Relaxed structures: MgAg2In

In MgAg2In, one Ag atom in 16 was replaced by Cd, Pt or Au. All runs used one cell of 32 atoms, in which the atoms and the lattice relaxed.

Cd substituting for Ag in MgAg2In (Fm-3m), 1 in 16, relaxed in r2SCAN (VASP):
{"group": "F-43m", "cell": {"a": 13.422}, "sites": [["Ag", "4b", 0, 0, 0.5], ["Ag", "4c", 0.25, 0.25, 0.25], ["Ag", "4d", 0.25, 0.25, 0.75], ["Ag", "24f", 0, 0, 0.2493], ["Ag", "24g", 0.0003, 0.25, 0.25], ["Cd", "4a", 0, 0, 0], ["In", "16e", 0.1246, 0.1246, 0.3754], ["In", "16e", 0.127, 0.127, 0.873], ["Mg", "16e", 0.1244, 0.1244, 0.6244], ["Mg", "16e", 0.1281, 0.1281, 0.1281]]}

Cd substituting for Ag in MgAg2In (Fm-3m), 1 in 16, relaxed in PBEsol (VASP):
{"group": "F-43m", "cell": {"a": 13.325}, "sites": [["Ag", "4b", 0, 0, 0.5], ["Ag", "4c", 0.25, 0.25, 0.25], ["Ag", "4d", 0.25, 0.25, 0.75], ["Ag", "24f", 0, 0, 0.2493], ["Ag", "24g", 0.0003, 0.25, 0.25], ["Cd", "4a", 0, 0, 0], ["In", "16e", 0.1246, 0.1246, 0.3754], ["In", "16e", 0.127, 0.127, 0.873], ["Mg", "16e", 0.1244, 0.1244, 0.6244], ["Mg", "16e", 0.128, 0.128, 0.128]]}

Pt substituting for Ag in MgAg2In (Fm-3m), 1 in 16, relaxed in r2SCAN (VASP):
{"group": "F-43m", "cell": {"a": 13.349}, "sites": [["Ag", "4b", 0, 0, 0.5], ["Ag", "4c", 0.25, 0.25, 0.25], ["Ag", "4d", 0.25, 0.25, 0.75], ["Ag", "24f", 0, 0, 0.2534], ["Ag", "24g", 0.0002, 0.25, 0.75], ["In", "16e", 0.1225, 0.1225, 0.8775], ["In", "16e", 0.1258, 0.1258, 0.3742], ["Mg", "16e", 0.1204, 0.1204, 0.1204], ["Mg", "16e", 0.1255, 0.1255, 0.6255], ["Pt", "4a", 0, 0, 0]]}

Pt substituting for Ag in MgAg2In (Fm-3m), 1 in 16, relaxed in PBEsol (VASP):
{"group": "F-43m", "cell": {"a": 13.252}, "sites": [["Ag", "4b", 0, 0, 0.5], ["Ag", "4c", 0.25, 0.25, 0.25], ["Ag", "4d", 0.25, 0.25, 0.75], ["Ag", "24f", 0, 0, 0.2528], ["Ag", "24g", 0.0001, 0.25, 0.75], ["In", "16e", 0.1228, 0.1228, 0.8772], ["In", "16e", 0.1257, 0.1257, 0.3743], ["Mg", "16e", 0.121, 0.121, 0.121], ["Mg", "16e", 0.1255, 0.1255, 0.6255], ["Pt", "4a", 0, 0, 0]]}

Au substituting for Ag in MgAg2In (Fm-3m), 1 in 16, relaxed in r2SCAN (VASP):
{"group": "F-43m", "cell": {"a": 13.382}, "sites": [["Ag", "4b", 0, 0, 0.5], ["Ag", "4c", 0.25, 0.25, 0.25], ["Ag", "4d", 0.25, 0.25, 0.75], ["Ag", "24f", 0, 0, 0.2532], ["Ag", "24g", 0.0004, 0.25, 0.25], ["Au", "4a", 0, 0, 0], ["In", "16e", 0.1247, 0.1247, 0.8753], ["In", "16e", 0.1255, 0.1255, 0.3745], ["Mg", "16e", 0.1228, 0.1228, 0.1228], ["Mg", "16e", 0.1252, 0.1252, 0.6252]]}

Au substituting for Ag in MgAg2In (Fm-3m), 1 in 16, relaxed in PBEsol (VASP):
{"group": "F-43m", "cell": {"a": 13.283}, "sites": [["Ag", "4b", 0, 0, 0.5], ["Ag", "4c", 0.25, 0.25, 0.25], ["Ag", "4d", 0.25, 0.25, 0.75], ["Ag", "24f", 0, 0, 0.2528], ["Ag", "24g", 0.0005, 0.25, 0.25], ["Au", "4a", 0, 0, 0], ["In", "16e", 0.1249, 0.1249, 0.8751], ["In", "16e", 0.1254, 0.1254, 0.3746], ["Mg", "16e", 0.1232, 0.1232, 0.1232], ["Mg", "16e", 0.1252, 0.1252, 0.6252]]}
